Relaxed structures: Sc2InAl2N5

The amount of Zr in Sc2InAl2N5 was varied, by putting it in place of one Sc atom in cells of 40 and 20 atoms. In each cell the atoms and the lattice relaxed.

Zr substituting for Sc in Sc2InAl2N5 (R-3m), 12.5% Zr, relaxed in PBEsol (Quantum ESPRESSO):
{"group": "R3m", "cell": {"a": 6.173, "c": 37.68}, "sites": [["Al", "3a", 0, 0, 0.3026], ["Al", "3a", 0, 0, 0.698], ["Al", "9b", 0.0002, 0.5001, 0.6977], ["Al", "9b", 0.004, 0.502, 0.303], ["In", "3a", 0, 0, 0.4996], ["In", "9b", 0.1675, 0.3349, 0.8327], ["N", "3a", 0, 0, 0.0001], ["N", "3a", 0, 0, 0.2033], ["N", "3a", 0, 0, 0.394], ["N", "3a", 0, 0, 0.6065], ["N", "3a", 0, 0, 0.7962], ["N", "9b", 0.0001, 0.5, 0.0001], ["N", "9b", 0.0003, 0.5002, 0.394], ["N", "9b", 0.1669, 0.3338, 0.1291], ["N", "9b", 0.1669, 0.3339, 0.537], ["N", "9b", 0.167, 0.3339, 0.9398], ["Sc", "3a", 0, 0, 0.0953], ["Sc", "9b", 0.0003, 0.5001, 0.0955], ["Sc", "9b", 0.1667, 0.3335, 0.2376], ["Zr", "3a", 0, 0, 0.9048]]}

Zr substituting for Sc in Sc2InAl2N5 (R-3m), 25% Zr, spin-polarized, relaxed in PBEsol (Quantum ESPRESSO):
20
Lattice="-1.542 2.6707 0 1.542 2.6707 0 -1.542 0.8902 -25.2623" pbc="T T T"
In 0 3.561 -25.243
N -1.542 4.451 -23.84
Sc -1.542 2.671 -22.577
N 0 3.561 -21.267
Al -1.542 4.451 -20.148
N -1.542 2.671 -18.985
Al 0 3.561 -17.83
N -1.542 4.451 -16.704
Sc -1.542 2.671 -15.402
N 0 3.561 -14.128
In -1.542 4.451 -12.736
N -1.542 2.671 -11.307
Zr 0 3.561 -9.924
N 0 1.78 -8.495
Al -1.542 2.671 -7.393
N 0 3.561 -6.23
Al 0 1.78 -5.072
N -1.542 2.671 -3.95
Sc 0 3.561 -2.646
N 0 1.78 -1.376
